Triclinic Sr3Tl6As4P2 from first principles

Sr3Tl6As4P2 was built from SrAl2As2 (R-3m) by replacing Al by Tl, then replacing 33.3% of the As by P in an ordered pattern.

How was it computed?
The geometry is from r2SCAN (VASP, 450 eV cutoff) under symmetry constraints. Values from PBEsol (Quantum ESPRESSO) and the machine-learned potential PET-OMAD-S follow a separate relaxation.

Computing times, on virtual CPUs of a shared AMD EPYC server
Method | k-points | One run
r2SCAN (VASP) | 5×5×4 | not given
PBEsol (Quantum ESPRESSO) | 5×5×4 | 9 min on 16 CPUs
PET-OMAD-S | n/a | under 1 s on 1 CPU
One run is the wall time to compute the 15-atom cell from scratch, at fixed geometry with those k-points, plus any analysis of its bands, orbitals and charges, which differs between methods.

The formation energy's elemental references include orthorhombic P.

Where are the atoms?
data_Sr3Tl6As4P2
_symmetry_space_group_name_H-M 'P-1'
_symmetry_Int_Tables_number 2
_cell_length_a 7.494
_cell_length_b 7.494
_cell_length_c 9.426
_cell_angle_alpha 74.64
_cell_angle_beta 82.4
_cell_angle_gamma 60.01
loop_
_atom_site_label
_atom_site_fract_x
_atom_site_fract_y
_atom_site_fract_z
Tl1 0.0077 0.4398 0.6573
Tl2 0.6583 0.1133 0.6571
Tl3 0.666 0.2106 0.3424
P1 0.3319 0.0709 0.7907
As1 0.3336 0.5963 0.2125
As2 0.9983 0.2633 0.2123
Sr1 0 0 0
Sr2 0.3362 0.3273 0.0008

Sr has 4 As at 3.16 to 3.18 and 2 P at 3.12 to 3.14 Å.

What is known of its stability?
At 0 K, PET-OMAD-S finds no imaginary vibration in a supercell of 60 atoms.

What does the calculation predict?
Formation energy (eV/atom): r2SCAN gives −0.511, PBEsol gives −0.389, PET-OMAD-S gives −0.394
Volume per atom (Å³): r2SCAN gives 29.47, PBEsol gives 28.61, PET-OMAD-S gives 28.65
Bulk modulus (GPa): PET-OMAD-S gives 42

It has no band gap in r2SCAN.